Relaxed structures: LaO2

The crystal structure of LaO2 was changed from Immm to Amm2, C2/m, fluorite or anatase. The composition was held, and the atoms and the lattice relaxed within each structure's symmetry.

LaO2 (Immm), relaxed in optB88-vdW (SIESTA):
{"group": "Immm", "cell": {"a": 3.755, "b": 4.429, "c": 12.1}, "sites": [["La", "4i", 0, 0, 0.3515], ["O", "4g", 0, 0.3262, 0], ["O", "4j", 0, 0.5, 0.2699]]}

LaO2 (Amm2), relaxed in r2SCAN (VASP):
{"group": "Amm2", "cell": {"a": 4.3, "b": 3.744, "c": 11.51}, "sites": [["La", "2a", 0, 0, 0], ["La", "2b", 0.5, 0, 0.285], ["O", "2a", 0, 0, 0.3729], ["O", "2b", 0.5, 0, 0.9113], ["O", "4c", 0.1752, 0, 0.6492]]}

LaO2 (Amm2), relaxed in PBEsol (VASP):
{"group": "Amm2", "cell": {"a": 4.264, "b": 3.714, "c": 11.418}, "sites": [["La", "2a", 0, 0, 0.0004], ["La", "2b", 0.5, 0, 0.2847], ["O", "2a", 0, 0, 0.3732], ["O", "2b", 0.5, 0, 0.9107], ["O", "4c", 0.1749, 0, 0.6493]]}

LaO2 (Amm2), relaxed in optB88-vdW (SIESTA):
{"group": "Amm2", "cell": {"a": 4.32, "b": 3.768, "c": 11.574}, "sites": [["La", "2a", 0, 0, 0], ["La", "2b", 0.5, 0, 0.2844], ["O", "2a", 0, 0, 0.3731], ["O", "2b", 0.5, 0, 0.9111], ["O", "4c", 0.1781, 0, 0.6495]]}

LaO2 (C2/m), relaxed in optB88-vdW (SIESTA):
{"group": "C2/m", "cell": {"a": 6.835, "b": 4.163, "c": 6.684, "beta": 97.49}, "sites": [["La", "4i", 0.1992, 0, 0.2319], ["O", "4i", 0.0751, 0.5, 0.4248], ["O", "4i", 0.1542, 0, 0.8615]]}

LaO2 (Fm-3m), unstable to distortion according to a learned potential, relaxed in optB88-vdW (SIESTA):
{"group": "Fm-3m", "cell": {"a": 5.77}, "sites": [["La", "4a", 0, 0, 0], ["O", "8c", 0.25, 0.25, 0.25]]}

LaO2 (I41/amd), unstable to distortion according to a learned potential, relaxed in optB88-vdW (SIESTA):
{"group": "I4_1/amd", "origin": 2, "cell": {"a": 4.459, "c": 12.834}, "sites": [["La", "4a", 0, 0.25, 0.875], ["O", "8e", 0, 0.25, 0.0643]]}
